Relaxed structures: PtPdCu6

In PtPdCu6, one Pd atom in 4 was replaced by Mn, Ni or Zn. All runs used one cell of 32 atoms, in which the atoms and the lattice relaxed.

PtPdCu6 (P4/mmm), relaxed in PBEsol:
{"group": "P4/mmm", "cell": {"a": 3.659, "c": 7.328}, "sites": [["Cu", "1c", 0.5, 0.5, 0], ["Cu", "1d", 0.5, 0.5, 0.5], ["Cu", "4i", 0, 0.5, 0.2494], ["Pd", "1a", 0, 0, 0], ["Pt", "1b", 0, 0, 0.5]]}

PtPdCu6 (P4/mmm), relaxed in HSE06:
{"group": "P4/mmm", "cell": {"a": 3.71, "c": 7.438}, "sites": [["Cu", "1c", 0.5, 0.5, 0], ["Cu", "1d", 0.5, 0.5, 0.5], ["Cu", "4i", 0, 0.5, 0.2502], ["Pd", "1a", 0, 0, 0], ["Pt", "1b", 0, 0, 0.5]]}

Mn substituting for Pd in PtPdCu6 (P4/mmm), 1 in 4, spin-polarized, relaxed in r2SCAN:
{"group": "I4/mmm", "cell": {"a": 7.349, "c": 14.749}, "sites": [["Cu", "8f", 0.25, 0.25, 0.25], ["Cu", "8h", 0.2493, 0.2493, 0], ["Cu", "16n", 0, 0.2491, 0.3748], ["Cu", "16n", 0, 0.2499, 0.1243], ["Mn", "2a", 0, 0, 0], ["Pd", "2b", 0, 0, 0.5], ["Pd", "4c", 0, 0.5, 0], ["Pt", "4d", 0, 0.5, 0.25], ["Pt", "4e", 0, 0, 0.2486]]}

Mn substituting for Pd in PtPdCu6 (P4/mmm), 1 in 4, spin-polarized, relaxed in PBEsol:
{"group": "I4/mmm", "cell": {"a": 7.311, "c": 14.662}, "sites": [["Cu", "8f", 0.25, 0.25, 0.25], ["Cu", "8h", 0.2484, 0.2484, 0], ["Cu", "16n", 0, 0.249, 0.1239], ["Cu", "16n", 0, 0.2494, 0.375], ["Mn", "2a", 0, 0, 0], ["Pd", "2b", 0, 0, 0.5], ["Pd", "4c", 0, 0.5, 0], ["Pt", "4d", 0, 0.5, 0.25], ["Pt", "4e", 0, 0, 0.2489]]}

Ni substituting for Pd in PtPdCu6 (P4/mmm), 1 in 4, relaxed in r2SCAN:
{"group": "I4/mmm", "cell": {"a": 7.33, "c": 14.647}, "sites": [["Cu", "8f", 0.25, 0.25, 0.25], ["Cu", "8h", 0.2451, 0.2451, 0], ["Cu", "16n", 0, 0.2453, 0.1226], ["Cu", "16n", 0, 0.2507, 0.3756], ["Ni", "2a", 0, 0, 0], ["Pd", "2b", 0, 0, 0.5], ["Pd", "4c", 0, 0.5, 0], ["Pt", "4d", 0, 0.5, 0.25], ["Pt", "4e", 0, 0, 0.2504]]}

Ni substituting for Pd in PtPdCu6 (P4/mmm), 1 in 4, relaxed in PBEsol:
{"group": "I4/mmm", "cell": {"a": 7.293, "c": 14.595}, "sites": [["Cu", "8f", 0.25, 0.25, 0.25], ["Cu", "8h", 0.2455, 0.2455, 0], ["Cu", "16n", 0, 0.2457, 0.1227], ["Cu", "16n", 0, 0.2507, 0.3757], ["Ni", "2a", 0, 0, 0], ["Pd", "2b", 0, 0, 0.5], ["Pd", "4c", 0, 0.5, 0], ["Pt", "4d", 0, 0.5, 0.25], ["Pt", "4e", 0, 0, 0.2504]]}

Zn substituting for Pd in PtPdCu6 (P4/mmm), 1 in 4, relaxed in r2SCAN:
{"group": "I4/mmm", "cell": {"a": 7.341, "c": 14.708}, "sites": [["Cu", "8f", 0.25, 0.25, 0.25], ["Cu", "8h", 0.2482, 0.2482, 0], ["Cu", "16n", 0, 0.2482, 0.1237], ["Cu", "16n", 0, 0.2499, 0.375], ["Pd", "2b", 0, 0, 0.5], ["Pd", "4c", 0, 0.5, 0], ["Pt", "4d", 0, 0.5, 0.25], ["Pt", "4e", 0, 0, 0.2494], ["Zn", "2a", 0, 0, 0]]}

Zn substituting for Pd in PtPdCu6 (P4/mmm), 1 in 4, relaxed in PBEsol:
{"group": "I4/mmm", "cell": {"a": 7.308, "c": 14.636}, "sites": [["Cu", "8f", 0.25, 0.25, 0.25], ["Cu", "8h", 0.2484, 0.2484, 0], ["Cu", "16n", 0, 0.2484, 0.1238], ["Cu", "16n", 0, 0.2499, 0.3751], ["Pd", "2b", 0, 0, 0.5], ["Pd", "4c", 0, 0.5, 0], ["Pt", "4d", 0, 0.5, 0.25], ["Pt", "4e", 0, 0, 0.2494], ["Zn", "2a", 0, 0, 0]]}

Zn substituting for Pd in PtPdCu6 (P4/mmm), 1 in 4, relaxed in HSE06:
{"group": "I4/mmm", "cell": {"a": 7.419, "c": 14.825}, "sites": [["Cu", "8f", 0.25, 0.25, 0.25], ["Cu", "8h", 0.2491, 0.2491, 0], ["Cu", "16n", 0, 0.249, 0.1244], ["Cu", "16n", 0, 0.2496, 0.3746], ["Pd", "2b", 0, 0, 0.5], ["Pd", "4c", 0, 0.5, 0], ["Pt", "4d", 0, 0.5, 0.25], ["Pt", "4e", 0, 0, 0.2492], ["Zn", "2a", 0, 0, 0]]}
